Orthorhombic In3Mn2CoO9 from first principles

The starting structure is that of InMnO3 (Cmc21), with the Mn on one of its sites replaced by Co.

Method
VASP relaxed the atoms and the lattice in PBE+U, with PBE PAW potentials (O, Mn_pv, Co, In_d), a 520 eV cutoff, Gaussian smearing of 0.05 eV, U = 3.9 eV on Mn d, U = 3.32 eV on Co d and 5×5×2 k-points along the computed cell's own vectors. r2SCAN was run once at that geometry, with no U, from the same starting spins. The spins are collinear and spin–orbit coupling is left out, so no moment has an orbital part. An atom's moment is the part within a sphere round it, so the atoms' moments needn't add up to the cell's. In a test, such moments on V to Ni lay typically 0.2 to 0.4 μB from measured ordered moments. In a test, a search of spin orders like the one below ended with antiparallel spins for three in four known antiferromagnets, and with parallel ones for seven in eight ferromagnets.

Computing times, on virtual CPUs of a shared Intel Xeon server
Method | k-points | Work | Runs | Total CPU time
PBE+U (VASP) | 5×5×2 | 1 cell of 30 atoms, relaxed | 28 | 58 h
r2SCAN (VASP) | 5×5×2 | 1 cell of 30 atoms, fixed geometry | 1 | 3.7 h
A total includes any relaxation, mostly from another method's geometry, and further runs for band edges, spin states, other properties or references, whose cells and meshes can differ.

The PBE+U formation energy is against the pure elements, each relaxed by the same method but with no U on Mn or Co. It includes the fitted corrections of Wang et al. (2021) that the Materials Project uses: −0.687 eV for each O, −1.668 eV for each Mn and −1.638 eV for each Co. In a test on known compounds, such values lay typically 0.05 eV per atom from measured enthalpies, and over 0.18 in one case of ten. It doesn't show whether the crystal is stable against other compounds.

Results
Property | Method and value
Net spin moment of the 30-atom cell | PBE+U gives 0.00 μB, r2SCAN gives 0.00 μB
Formation energy | PBE+U gives −1.860 eV/atom
Volume | PBE+U gives 11.89 Å³ per atom

In PBE+U the state given has antiparallel spins that cancel, and a gap at the computed k-points. Its spins started with sizes of 5 μB on Mn and 0.6 μB on Co. The crystal was first relaxed from a start with parallel spins, and two other patterns of signs were then tried at that geometry. The lower lay 52 meV per atom of Co or Mn below the first state, so it was relaxed in its turn and is the one given. The first had parallel spins, with a net moment of 20.00 μB for this cell. An order that wasn't tried may lie lower. The same was done from high starting moments on Co, which ended 5 meV per atom higher, with up to 3.0 μB on Co. The relaxation kept the symmetry of the atoms and their starting spins. Any distortions of under 0.02 Å were then averaged out.

Structure
The crystal is orthorhombic (Cmc21). Its 30-atom cell in POSCAR format:
In3Mn2CoO9
1.0
5.1535 -2.9752 0
5.1535 2.9752 0
0 0 11.633
O Mn Co In
18 4 2 6
Direct
0.5089 0.4911 0.5316
0.4911 0.5089 0.0316
0.8333 0.8432 0.4901
0.1568 0.1667 0.4901
0.1667 0.1568 0.9901
0.8432 0.8333 0.9901
0.8087 0.1913 0.344
0.1878 0.5001 0.3428
0.4999 0.8122 0.3428
0.1913 0.8087 0.844
0.8122 0.4999 0.8428
0.5001 0.1878 0.8428
0.1427 0.8573 0.1709
0.8557 0.5019 0.1715
0.4981 0.1443 0.1715
0.8573 0.1427 0.6709
0.1443 0.4981 0.6715
0.5019 0.8557 0.6715
0.1653 0.4995 0.5075
0.5005 0.8347 0.5075
0.8347 0.5005 0.0075
0.4995 0.1653 0.0075
0.1662 0.8338 0.0092
0.8338 0.1662 0.5092
0.4983 0.5017 0.2364
0.5017 0.4983 0.7364
0.8327 0.8373 0.2714
0.1627 0.1673 0.2714
0.1673 0.1627 0.7714
0.8373 0.8327 0.7714

Spin moments in μB, in the same order of atoms:
PBE+U: −0.06 0.06 −0.05 −0.05 0.05 0.05 0.05 −0.04 −0.04 −0.05 0.04 0.04 −0.05 0.04 0.04 0.05 −0.04 −0.04 3.83 3.83 −3.83 −3.83 1.75 −1.75 −0.01 0.01 0.01 0.01 −0.01 −0.01
r2SCAN: −0.04 0.04 −0.04 −0.04 0.04 0.04 0.05 −0.02 −0.02 −0.05 0.02 0.02 −0.05 0.02 0.02 0.05 −0.02 −0.02 3.65 3.65 −3.65 −3.65 1.60 −1.60 −0.01 0.01 0.01 0.01 −0.01 −0.01